Relaxed structures: CsPbI3

In CsPbI3 at 2 GPa, every I atom was replaced by F, Cl or Br. Each began in the structure of CsPbI3, and the atoms and the lattice relaxed at 2 GPa within its symmetry.

CsPbF3 (Pm-3m), at 2 GPa, relaxed in PBE (Quantum ESPRESSO):
{"group": "Pm-3m", "cell": {"a": 4.825}, "sites": [["Cs", "1b", 0.5, 0.5, 0.5], ["F", "3d", 0, 0, 0.5], ["Pb", "1a", 0, 0, 0]]}

CsPbCl3 (Pm-3m), at 2 GPa, relaxed in PBE (Quantum ESPRESSO):
{"group": "Pm-3m", "cell": {"a": 5.583}, "sites": [["Cl", "3d", 0, 0, 0.5], ["Cs", "1b", 0.5, 0.5, 0.5], ["Pb", "1a", 0, 0, 0]]}

CsPbBr3 (Pm-3m), at 2 GPa, relaxed in PBE (Quantum ESPRESSO):
{"group": "Pm-3m", "cell": {"a": 5.821}, "sites": [["Br", "3d", 0, 0, 0.5], ["Cs", "1b", 0.5, 0.5, 0.5], ["Pb", "1a", 0, 0, 0]]}
